Trigonal CoAuCu4Sn6 from first principles

The starting structure is that of SnCu (P6_3/mmc), with 1/6 of the Cu replaced by Co and 1/6 of the Cu replaced by Au in one ordered arrangement.

Method
VASP relaxed the cell in r2SCAN, with PBE PAW potentials (Co, Cu, Sn_d, Au), a 500 eV cutoff, Gaussian smearing of 0.1 eV. That geometry also served for the hybrid HSE06 (VASP). A copy was also relaxed with PBEsol (GPAW) and the machine-learned potential MACE-MPA-0.

Computing times, on virtual CPUs of a shared Intel Xeon server
Method | k-points | One run
r2SCAN (VASP) | 9×9×2 | not given
r2SCAN (GPAW) | 9×9×2 | 2.8 min on 8 CPUs
PBEsol (GPAW) | 9×9×2 | 2 min on 6 CPUs
HSE06 (VASP) | 8×8×2 | not given
MACE-MPA-0 | n/a | under 1 s on 1 CPU
One run is the wall time to compute the 12-atom cell from scratch, at fixed geometry with those k-points, plus any analysis of its bands, orbitals and charges, which differs between methods. HSE06 (VASP) takes its exact exchange from every second k-point along each axis.

The properties listed below are for a state with no moment on Co. HSE06 tends to make a metal's bands too wide and its moments too large, so a GGA is often nearer to measurement. The density of states is a broadened average over interpolated bands, and can be 20% or more from the value at the Fermi level itself.

Structure
The crystal is trigonal (P-3m1). Its primitive cell in POSCAR format:
CoAuCu4Sn6
1.0
4.1143 0 0
-2.0571 3.5631 0
0 0 15.4655
Co Cu Sn Au
1 4 6 1
Direct
0 0 0.5
0 0 0.6605
0 0 0.8235
0 0 0.1765
0 0 0.3395
0.3333 0.6667 0.7429
0.6667 0.3333 0.9025
0.3333 0.6667 0.0975
0.6667 0.3333 0.2571
0.3333 0.6667 0.4281
0.6667 0.3333 0.5719
0 0 0

Properties
Method | Formation energy (eV/atom) | Volume per atom (Å³) | Bulk modulus (GPa) | Density of states within 0.4 eV of E_F (states/eV per atom)
r2SCAN | 0.007 | 18.89 | n/a | 0.41
HSE06 | n/a | n/a | n/a | 0.31
PBEsol | −0.098 | 18.54 | n/a | 0.43
MACE-MPA-0 | −0.050 | 19.64 | 77 | n/a

It has no band gap in r2SCAN. It has none in HSE06 either.

Stability
At 0 K, MACE-MPA-0 finds no imaginary vibration in a supercell of 48 atoms.